Relaxed structures: Ga3AlP3As

In Ga3AlP3As, every P atom was replaced by N or Sb. Each began in the structure of Ga3AlP3As, and the atoms and the lattice relaxed within its symmetry.

Ga3AlP3As (R3m), relaxed in PBE (CP2K):
{"group": "R3m", "cell": {"a": 3.943, "c": 38.66}, "sites": [["Al", "3a", 0, 0, 0.252], ["As", "3a", 0, 0, 0.1878], ["Ga", "3a", 0, 0, 0.0006], ["Ga", "3a", 0, 0, 0.498], ["Ga", "3a", 0, 0, 0.7494], ["P", "3a", 0, 0, 0.4363], ["P", "3a", 0, 0, 0.6875], ["P", "3a", 0, 0, 0.9384]]}

Ga3AlN3As (R3m), relaxed in PBEsol (VASP):
{"group": "R3m", "cell": {"a": 3.291, "c": 34.356}, "sites": [["Al", "3a", 0, 0, 0.7361], ["As", "3a", 0, 0, 0.8085], ["Ga", "3a", 0, 0, 0.2555], ["Ga", "3a", 0, 0, 0.5149], ["Ga", "3a", 0, 0, 0.9966], ["N", "3a", 0, 0, 0.0547], ["N", "3a", 0, 0, 0.3125], ["N", "3a", 0, 0, 0.5712]]}

Ga3AlSb3As (R3m), relaxed in PBE (CP2K):
{"group": "R3m", "cell": {"a": 4.34, "c": 42.391}, "sites": [["Al", "3a", 0, 0, 0.7535], ["As", "3a", 0, 0, 0.8122], ["Ga", "3a", 0, 0, 0.0011], ["Ga", "3a", 0, 0, 0.249], ["Ga", "3a", 0, 0, 0.4965], ["Sb", "3a", 0, 0, 0.0648], ["Sb", "3a", 0, 0, 0.3125], ["Sb", "3a", 0, 0, 0.5604]]}
